Si7Ge2C2Sn3 (Cm)

Si7Ge2C2Sn3 was derived from Si7Ge4Sn3 (Cm; itself made from Si by substitution) by replacing 50% of the Ge by C in an ordered pattern.

Method
VASP relaxed the cell in PBE, with PBE PAW potentials (C, Si, Ge_d, Sn_d), a 520 eV cutoff, Gaussian smearing of 0.1 eV. A copy was also relaxed with the machine-learned potential PET-MAD-S 1.6.

Computing times, on virtual CPUs of a shared server
Method | k-points | One run
PBE (VASP) | 8×8×4 | 3.2 min on 6 CPUs
SCAN (VASP) | 8×8×4 | 2.7 min on 12 CPUs
HSEsol (VASP) | 5×5×2 | 9.2 min on 16 CPUs
PET-MAD-S 1.6 | n/a | under 1 s on 1 CPU
One run is the wall time to compute the 14-atom cell from scratch, at fixed geometry with those k-points, plus any analysis of its bands, orbitals and charges, which differs between methods.

The formation energy's elemental references include diamond-cubic C.

Properties
Formation energy (eV/atom): PBE gives 0.318, PET-MAD-S 1.6 gives 0.331
Volume per atom (Å³): PBE gives 20.31, PET-MAD-S 1.6 gives 19.89
Bulk modulus (GPa): PET-MAD-S 1.6 gives 82

It has no band gap in PBE.

Stability
At 0 K, PET-MAD-S 1.6 finds no imaginary vibration in a supercell of 28 atoms. In PBE it is unstable against its elements.

Structure
The crystal is monoclinic (Cm). Its primitive cell in POSCAR format:
Si7Ge2C2Sn3
1.0
0 0 -3.8676
7.1542 4.6298 1.9338
1.7634 -9.1327 0
Si C Ge Sn
7 2 2 3
Direct
0.1274 0.2548 0.9291
0.1448 0.2895 0.1892
0.8788 0.7576 0.3463
0.2951 0.5902 0.337
0.6883 0.3766 0.6172
0.9929 0.9859 0.726
0.4386 0.8771 0.809
0.4514 0.9028 0.022
0.9869 0.9737 0.5139
0.5629 0.1257 0.2096
0.5386 0.0771 0.4669
0.7183 0.4366 0.9042
0.8935 0.787 0.0743
0.2827 0.5653 0.6051